Relaxed structures: TiMo2S5Se

Sheets with different numbers of layers were taken from layered TiMo2S5Se, stacked as in the bulk. Each sheet stands free in vacuum, and its atoms and in-plane lattice relaxed.

TiMo2S5Se (Cm), relaxed in r2SCAN+D3(BJ):
{"group": "Cm", "cell": {"a": 15.393, "b": 3.236, "c": 7.152, "beta": 110.67}, "sites": [["Mo", "2a", 0.0062, 0, 0.0123], ["Mo", "2a", 0.1582, 0.5, 0.3236], ["S", "2a", 0.113, 0.5, 0.9696], ["S", "2a", 0.1647, 0, 0.5811], ["S", "2a", 0.2728, 0, 0.3065], ["S", "2a", 0.3372, 0.5, 0.9205], ["S", "2a", 0.4958, 0, 0.2515], ["Se", "2a", 0.4508, 0.5, 0.6301], ["Ti", "2a", 0.3333, 0, 0.6748]]}

TiMo2S5Se (Cm), relaxed in rVV10:
{"group": "Cm", "cell": {"a": 15.556, "b": 3.282, "c": 7.206, "beta": 110.19}, "sites": [["Mo", "2a", 0.3406, 0, 0.6741], ["Mo", "2a", 0.4944, 0.5, 0.9891], ["S", "2a", 0.0039, 0.5, 0.7475], ["S", "2a", 0.1635, 0, 0.0792], ["S", "2a", 0.2264, 0.5, 0.6943], ["S", "2a", 0.3357, 0.5, 0.4167], ["S", "2a", 0.3867, 0, 0.0307], ["Se", "2a", 0.049, 0, 0.373], ["Ti", "2a", 0.1677, 0.5, 0.3254]]}

A sheet of TiMo2S5Se (Cm), 1 layer, relaxed in r2SCAN+D3(BJ):
9
Lattice="3.2375 0 0 -1.6187 8.4567 0 0 0 16.2781" pbc="T T F"
S 0 7.553 6.493
S 0 1.832 6.599
S 1.619 4.733 6.555
Mo 0 5.758 8.048
Ti 1.619 2.778 8.056
Mo 1.619 8.35 8.089
S 1.619 4.745 9.549
S 0 7.511 9.651
Se 0 1.843 9.768

A sheet of TiMo2S5Se (Cm), 1 layer, relaxed in rVV10:
9
Lattice="3.2756 0 0 -1.6378 8.5661 0 0 0 16.2781" pbc="T T F"
S 1.638 4.792 6.527
S 0 7.65 6.477
S 0 1.863 6.582
Ti 1.638 2.823 8.047
Mo 0 5.817 8.045
Mo 1.638 8.467 8.091
S 1.638 4.799 9.569
S 0 7.603 9.668
Se 0 1.872 9.801

A sheet of TiMo2S5Se (Cm), 2 layers, relaxed in r2SCAN+D3(BJ):
18
Lattice="3.2371 0 0 -1.6186 8.4552 0 0 0 22.4005" pbc="T T F"
S 0 7.539 6.508
S 0 1.819 6.598
S 1.619 4.733 6.566
Ti 1.619 2.779 8.049
Mo 0 5.746 8.07
Mo 1.619 8.341 8.099
S 1.619 4.729 9.562
S 0 7.504 9.663
Se 0 1.842 9.752
S 1.619 2.844 12.617
S 0 0.006 12.672
S 0 5.576 12.716
Mo 1.619 1.044 14.152
Mo 0 3.637 14.207
Ti 1.619 6.521 14.174
S 0 0.031 15.66
S 1.619 2.791 15.767
Se 0 5.583 15.887

A sheet of TiMo2S5Se (Cm), 2 layers, relaxed in rVV10:
18
Lattice="3.278 0 0 -1.639 8.5754 0 0 0 22.4005" pbc="T T F"
S 1.639 4.804 6.523
S 0 7.649 6.478
S 0 1.856 6.564
Ti 1.639 2.834 8.019
Mo 0 5.816 8.053
Mo 1.639 8.472 8.086
S 1.639 4.795 9.567
S 0 7.61 9.664
Se 0 1.882 9.764
S 1.639 2.877 12.62
S 0 5.661 12.715
S -1.639 8.574 12.66
Mo 1.639 1.035 14.167
Mo 0 3.695 14.224
Ti 1.639 6.617 14.183
S 0 0.019 15.697
S 1.639 2.82 15.798
Se 0 5.662 15.939
